Nb2MoIn9 (Fmmm)

This crystal was built from TiAl3 (I4/mmm) by replacing Al by In, then replacing Ti by Mo, then replacing 66.7% of the Mo by Nb in an ordered pattern.

We optimised the atoms and lattice with plane-wave r2SCAN, keeping the symmetry. For comparison we relaxed it with PBEsol and the machine-learned potential PET-OMat-S.

Computing times, on virtual CPUs of a shared AMD EPYC server
Method | k-points | One run
r2SCAN | 7×7×7 | 2.3 min on 2 CPUs
PBEsol | 7×7×7 | 97 s on 2 CPUs
PET-OMat-S | n/a | under 1 s on 1 CPU
PBEsol+DMFT (w2dynamics) | 8×8×8 | not given
One run is the wall time to compute the 12-atom cell from scratch, at fixed geometry with those k-points, plus any analysis of its bands, orbitals and charges, which differs between methods. DMFT's k-points and times are for primitive cells, which can have fewer atoms, and one run covers its bands and all the iterations of its loop.

r2SCAN tends to overstate a metal's moments. The density of states is a broadened average over interpolated bands, and can be 20% or more from the value at the Fermi level itself. Bulk Nb2MoIn9 was computed with parallel spins. At its relaxed geometry under PBEsol, the lower of two antiparallel starts ends within 15 meV per magnetic atom, so the true order is left open. That test may not hold for r2SCAN, which finds much larger moments.

The crystal is orthorhombic, Fmmm (No. 69), with a = 5.914 Å, b = 9.411 Å, c = 17.734 Å. Its sites are In 8i (0, 0, 0.1649), 4b (0, 0, 1/2), 16j (1/4, 1/4, 0.0833), 8f (1/4, 1/4, 1/4); Nb 8i (0, 0, 0.3327); Mo 4a (0, 0, 0).

Property | r2SCAN | PBEsol | PET-OMat-S
Formation energy (eV/atom) | 0.065 | 0.104 | 0.152
Spin moment per atom (μB) | 0.07 | 0.05 | n/a
Volume per atom (Å³) | 20.56 | 20.08 | 21.20
Bulk modulus (GPa) | n/a | 106 | 83
Density of states within 0.4 eV of E_F (states/eV per atom) | 0.31 | 0.46 | n/a
Shear modulus (GPa) | n/a | 31 | 34

It has no band gap in r2SCAN, and the states at the Fermi level are mainly Nb d and Mo d. Dynamical mean-field theory (PBEsol+DMFT in w2dynamics; U = 3.2 eV and J = 0.53 eV on Mo d; U = 3 eV and J = 0.48 eV on Nb d) describes the paramagnet at 600 K. Such results depend on U and J. The paramagnet is a metal whose quasiparticles are damped, so its mass enhancement is rough. It has a mass enhancement of 1.5 and no large unscreened d moment.

At 0 K, r2SCAN finds no imaginary vibration at the zone centre, though PET-OMat-S finds it unstable, with imaginary vibration at the zone centre (down to 27i cm⁻¹). In r2SCAN it is unstable against its elements.